Relaxed structures: HgZn3SeTe3

In HgZn3SeTe3, every Hg atom was replaced by Be or Cd. Each began in the structure of HgZn3SeTe3, and the atoms and the lattice relaxed within its symmetry.

HgZn3SeTe3 (Amm2), relaxed in r2SCAN+D4:
{"group": "Amm2", "cell": {"a": 4.31, "b": 8.633, "c": 12.199}, "sites": [["Hg", "2b", 0.5, 0, 0.748], ["Se", "2a", 0, 0, 0.3747], ["Te", "2a", 0, 0, 0.8883], ["Te", "4e", 0.5, 0.2387, 0.1193], ["Zn", "2b", 0.5, 0, 0.2593], ["Zn", "4d", 0, 0.2362, 0.4956]]}

BeZn3SeTe3 (Amm2), relaxed in r2SCAN+D4:
{"group": "Amm2", "cell": {"a": 4.147, "b": 8.294, "c": 11.74}, "sites": [["Be", "2b", 0.5, 0, 0.7497], ["Se", "2a", 0, 0, 0.3744], ["Te", "2a", 0, 0, 0.8655], ["Te", "4e", 0.5, 0.2399, 0.6306], ["Zn", "2b", 0.5, 0, 0.2586], ["Zn", "4d", 0, 0.2412, 0.4953]]}

CdZn3SeTe3 (Amm2), relaxed in r2SCAN+D4:
{"group": "Amm2", "cell": {"a": 4.304, "b": 8.63, "c": 12.207}, "sites": [["Cd", "2b", 0.5, 0, 0.7483], ["Se", "2a", 0, 0, 0.3748], ["Te", "2a", 0, 0, 0.8871], ["Te", "4e", 0.5, 0.2394, 0.1198], ["Zn", "2b", 0.5, 0, 0.2591], ["Zn", "4d", 0, 0.237, 0.4955]]}
